Crystal record: Mn4GaAl5 (C2/m)

The starting structure is a calculated one from the Alexandria database (agm006079084).

How was it computed?
Our DFT code relaxed the cell in r2SCAN, with our DFT code's soft PAW datasets, plane waves to 500 eV, Gaussian smearing of 0.1 eV. That geometry also served for the hybrid HSE06 (our DFT code). A copy was also relaxed with PBEsol (our DFT code).

Computing times, on virtual CPUs of a shared AMD EPYC server
Method | k-points | One run
r2SCAN (our DFT code) | 9×6×9 | 2.1 min on 2 CPUs
r2SCAN (VASP) | 9×6×9 | not given
PBEsol (our DFT code) | 9×6×9 | 2.2 min on 1 CPU
r2SCAN+rVV10 (our DFT code) | 9×6×9 | 69 s on 2 CPUs
HSE06 (our DFT code) | 9×6×9 | 73 s on 16 CPUs
PBEsol+DMFT (w2dynamics) | 8×6×8 | not given
One run is the wall time to compute the 10-atom cell from scratch, at fixed geometry with those k-points, plus any analysis of its bands, orbitals and charges, which differs between methods. DMFT's k-points and times are for primitive cells, which can have fewer atoms, and one run covers its bands and all the iterations of its loop.

r2SCAN tends to overstate a metal's moments. The formation energy's elemental references include antiferromagnetic fcc Mn. HSE06 tends to make a metal's bands too wide and its moments too large, so a GGA is often nearer to measurement. Bulk Mn4GaAl5 was computed with parallel spins. At its relaxed geometry under PBEsol, the lower of two antiparallel starts ends within 15 meV per magnetic atom, so the true order is left open. That test may not hold for r2SCAN, which finds much larger moments.

Where are the atoms?
The crystal is monoclinic (C2/m). Its primitive cell in POSCAR format:
Mn4GaAl5
1.0
0 4.0275 0
-2.8518 0 5.5299
6.7871 -2.0138 0.0015
Al Mn Ga
5 4 1
Direct
0 0.5 0
0.3275 0.7885 0.655
0.6725 0.2115 0.345
0.3316 0.3654 0.6632
0.6684 0.6346 0.3368
0.1741 0.9244 0.3481
0.8259 0.0756 0.6519
0.4838 0.2294 0.9676
0.5162 0.7706 0.0324
0 0 0

What is known of its stability?
At 0 K, PBEsol finds no imaginary vibration at the zone centre.

What does the calculation predict?
Formation energy (eV/atom): r2SCAN gives −0.229, PBEsol gives −0.175
Spin moment per atom (μB): r2SCAN gives 1.15, HSE06 gives 1.32, PBEsol gives 0.81
Volume per atom (Å³): r2SCAN gives 15.12, PBEsol gives 14.14
Bulk modulus (GPa): PBEsol gives 117

It has no band gap in r2SCAN, and the states at the Fermi level are mainly Mn d. It has none in HSE06 either. Dynamical mean-field theory (PBEsol+DMFT in w2dynamics; U = 6 eV and J = 0.76 eV on Mn d) describes the paramagnet at 600 K. Such results depend on U and J. The paramagnet is a bad metal, in which d electrons of Mn scatter too strongly to form quasiparticles, so it has no mass enhancement. It has unscreened d moments of up to 2.7 μB.